Relaxed structures: Ta2C

One point defect at a time was put into Ta2C: C vacancy; Ta vacancy. The perfect cell has 27 atoms. Its lattice was held, and the atoms relaxed.

A neutral C vacancy in Ta2C (P-3m1), 27-atom cell, relaxed in r2SCAN (VASP):
{"group": "R-3m", "cell": {"a": 9.339, "c": 14.84}, "sites": [["C", "6c", 0, 0, 0.3345], ["C", "18f", 0, 0.3327, 0], ["Ta", "18h", 0.1076, 0.5538, 0.5802], ["Ta", "18h", 0.1088, 0.5544, 0.2487], ["Ta", "18h", 0.1108, 0.2217, 0.2496]]}

A neutral Ta vacancy in Ta2C (P-3m1), 27-atom cell, relaxed in r2SCAN (VASP):
{"group": "R3m", "cell": {"a": 9.339, "c": 14.84}, "sites": [["C", "9b", 0.2179, 0.4359, 0.7813], ["C", "9b", 0.2214, 0.4428, 0.4425], ["C", "9b", 0.2217, 0.4434, 0.1109], ["Ta", "3a", 0, 0, 0.3619], ["Ta", "3a", 0, 0, 0.6912], ["Ta", "9b", 0.1081, 0.2163, 0.8632], ["Ta", "9b", 0.1087, 0.2175, 0.1928], ["Ta", "9b", 0.109, 0.5545, 0.1953], ["Ta", "18c", 0.0055, 0.3373, 0.6937]]}
